Nd2VCrO6 (P4/mmm)

This crystal was built from Pr2VCrO6 (P4/mmm; itself made from PrCrO3 by substitution) by replacing Pr by La, then replacing La by Nd.

The geometry is from PBE (VASP, 520 eV cutoff) under symmetry constraints. Values from the machine-learned potential SevenNet-l3i5 follow a separate relaxation.

Computing times, on virtual CPUs of a shared server
Method | k-points | One run
PBE (VASP) | 9×9×4 | 5 min on 6 CPUs
SevenNet-l3i5 | n/a | under 1 s on 1 CPU
One run is the wall time to compute the 10-atom cell from scratch, at fixed geometry with those k-points, plus any analysis of its bands, orbitals and charges, which differs between methods.

A machine-learned potential finds that this structure, once disturbed, distorts and gains at least 157 meV per atom. The density of states is a broadened average over interpolated bands, and can be 20% or more from the value at the Fermi level itself. PBE often misses the gap of magnetic compounds like this one. PBE: The 4f electrons are frozen in the core as in Lu3+, so there are no 4f levels or moments; without U the 4f levels lie too near the Fermi level. The spins were started parallel, and another order may lie lower.

Property | Method and value
Formation energy (eV/atom) | PBE gives −2.743
Spin moment per atom (μB) | PBE gives 1.01
Volume per atom (Å³) | PBE gives 11.52, SevenNet-l3i5 gives 12.04
Density of states at E_F (states/eV per atom) | PBE gives 1.53

It has no band gap in PBE, and the states at the Fermi level are mainly Nd f.

At 0 K, SevenNet-l3i5 finds it unstable, with imaginary vibration at the zone centre (down to 97i cm⁻¹).

Tetragonal, P4/mmm (No. 123), with a = 3.870 Å, c = 7.696 Å
O 2h (1/2, 1/2, 0.249), 2f (0, 1/2, 0), 2e (0, 1/2, 1/2)
V 1c (1/2, 1/2, 0)
Cr 1d (1/2, 1/2, 1/2)
Nd 2g (0, 0, 0.256)